MgHg3O4 (P-4m2)

MgHg3O4 was built from MgZn3O4 (P-4m2; itself made from ZnO by substitution) by replacing Zn by Hg.

Structure relaxed by r2SCAN in the program VASP. Also run on that structure: LMBJ (VASP). Relaxed separately: PBEsol (VASP) and the machine-learned potential PET-OMAD-S.

Computing times, on virtual CPUs of a shared Intel Xeon server
Method | k-points | One run
r2SCAN (VASP) | 7×7×3 | not given
PBEsol (VASP) | 7×7×3 | not given
LMBJ (VASP) | 7×7×3 | not given
HSE06 (Quantum ESPRESSO) | 4×4×2 | 7.3 min on 16 CPUs
PET-OMAD-S | n/a | under 1 s on 1 CPU
One run is the wall time to compute the 8-atom cell from scratch, at fixed geometry with those k-points, plus any analysis of its bands, orbitals and charges, which differs between methods.

A machine-learned potential finds that this structure, once disturbed, distorts and gains at least 61 meV per atom. Spin-orbit coupling is left out of the properties listed below, though the crystal holds Hg. LMBJ is a local form of the modified Becke-Johnson model potential for band gaps.

The crystal is tetragonal (P-4m2). Its primitive cell in JSON:
{"lattice_angstrom": [[3.4673, 0.0, 0.0], [0.0, 3.4673, 0.0], [0.0, 0.0, 10.7044]], "species": ["O", "O", "O", "O", "Mg", "Hg", "Hg", "Hg"], "fractional": [[0.5, 0.0, 0.9096], [0.0, 0.5, 0.6359], [0.5, 0.0, 0.3641], [0.0, 0.5, 0.0904], [0.0, 0.0, 0.0], [0.5, 0.5, 0.7725], [0.0, 0.0, 0.5], [0.5, 0.5, 0.2275]]}

Mg has 4 O at 1.99 Å; Hg has 4 O at 2.26 to 2.27 Å.

At 0 K, PBEsol finds a vibration that is very soft or unstable.

Property | Method and value
Band gap (eV) | r2SCAN gives 0.00, PBEsol gives 0.00, LMBJ gives 0.22
Formation energy (eV/atom) | r2SCAN gives −0.883, PBEsol gives −0.835
Volume per atom (Å³) | r2SCAN gives 16.09, PBEsol gives 15.97, PET-OMAD-S gives 15.85
Highest TO phonon at Γ (cm⁻¹) | PBEsol gives 525, PET-OMAD-S gives 529

It has no band gap in r2SCAN.